BaAg2TiSe4 (I222)

The starting structure is that of BaAg2GeSe4 (I222), with Ge replaced by Ti.

Structure relaxed by PBEsol in the program VASP. Also run on that structure: r2SCAN (VASP). Relaxed separately: the machine-learned potential PET-MAD-S 1.6.

Computing times, on virtual CPUs of a shared server
Method | k-points | One run
PBEsol (VASP) | 5×5×5 | 2.9 min on 1 CPU
r2SCAN (VASP) | 5×5×5 | 2.8 min on 2 CPUs
PET-MAD-S 1.6 | n/a | under 1 s on 1 CPU
One run is the wall time to compute the 8-atom cell from scratch, at fixed geometry with those k-points, plus any analysis of its bands, orbitals and charges, which differs between methods.

data_BaAg2TiSe4
_symmetry_space_group_name_H-M 'I222'
_symmetry_Int_Tables_number 23
_cell_length_a 6.614
_cell_length_b 7.489
_cell_length_c 8.386
_cell_angle_alpha 90
_cell_angle_beta 90
_cell_angle_gamma 90
loop_
_atom_site_label
_atom_site_fract_x
_atom_site_fract_y
_atom_site_fract_z
Ti1 0 0 0.5
Se1 0.3106 0.3023 0.1687
Ag1 0 0.5 0.1683
Ba1 0 0 0

Ba has 8 Se at 3.37 to 3.39 Å; Ti has 4 Se at 2.40 Å.

At 0 K, PET-MAD-S 1.6 finds no imaginary vibration in a supercell of 64 atoms.

Method | Band gap (eV) | Formation energy (eV/atom) | Volume per atom (Å³) | Bulk modulus (GPa)
PBEsol | 0.03 | −0.922 | 25.96 | n/a
PET-MAD-S 1.6 | n/a | −1.155 | 27.19 | 36
r2SCAN | 0.26 | n/a | n/a | n/a

The PBEsol gap is so narrow that the bands may be crossed or inverted.